Crystal record: Y3ScS6 (Cm)

Y3ScS6 was modelled from Sc2S3 (P-3m1) by replacing 75% of the Sc by Y in an ordered pattern.

Method
r2SCAN+D3(BJ): meta-GGA DFT, gave the structure
HSE06+D3(BJ): hybrid DFT, relaxed for itself
rVV10: plane-wave DFT, relaxed for itself

Computing times, on virtual CPUs of a shared AMD EPYC server
Method | k-points | One run
r2SCAN+D3(BJ) | 7×7×7 | 2.9 min on 1 CPU
rVV10 | 7×7×7 | 1.9 min on 1 CPU
DD-r2SCANH | 4×4×4 | 1.8 min on 2 CPUs
HSE06+D3(BJ) | 4×4×4 | 82 s on 2 CPUs
One run is the wall time to compute the 10-atom cell from scratch, at fixed geometry with those k-points, plus any analysis of its bands, orbitals and charges, which differs between methods. One run of DD-r2SCANH leaves out the run for its permittivity. Semilocal runs correct the energies, forces and stresses of HSE06+D3(BJ) for a coarse k-mesh, and a single run's time leaves them out.

The formation energy's elemental references include the S8 molecule. HSE06+D3(BJ): In tests on layered crystals, this functional made a layer's own lattice about 1% too small, and put the layers about 3% too close. The HSE06+D3(BJ) k-mesh is coarse, which can put its gap about 0.05 eV off.

Structure
The crystal is monoclinic (Cm). Its primitive cell in fractional coordinates:
a, b, c = 3.942, 6.833, 9.798 Å; α, β, γ = 110.39°, 101.6°, 90°
S 0.0025 0.0061 0.0049
S 0.5029 0.4986 0.0058
S 0.1606 0.475 0.3212
S 0.6652 0.0188 0.3305
S 0.3315 0.9969 0.663
S 0.8335 0.5011 0.6669
Y 0.4034 0.7375 0.8069
Y 0.9021 0.2346 0.8042
Y 0.1012 0.7684 0.2025
Sc 0.5971 0.2631 0.1942

Properties
Property | Method and value
Band gap (eV) | r2SCAN+D3(BJ) gives 2.23, HSE06+D3(BJ) gives 2.48, rVV10 gives 1.80
Formation energy (eV/atom) | r2SCAN+D3(BJ) gives −2.354, HSE06+D3(BJ) gives −2.369, rVV10 gives −2.136
Volume per atom (Å³) | r2SCAN+D3(BJ) gives 24.16, HSE06+D3(BJ) gives 22.99, rVV10 gives 24.56
Bulk modulus (GPa) | HSE06+D3(BJ) gives 45, rVV10 gives 39

In r2SCAN+D3(BJ) the gap is indirect; the valence edge is mainly S p; the conduction edge is mainly Y d and Sc d. The hybrid DD-r2SCANH in a DFT program disagrees on the band gap, giving 3.23 eV.

Stability
At 0 K, r2SCAN+D3(BJ) finds no imaginary vibration at the zone centre. Its r2SCAN+D3(BJ) energy of mixing from Sc2S3 and Y2S3 in the P-3m1 structure is +14 meV/atom.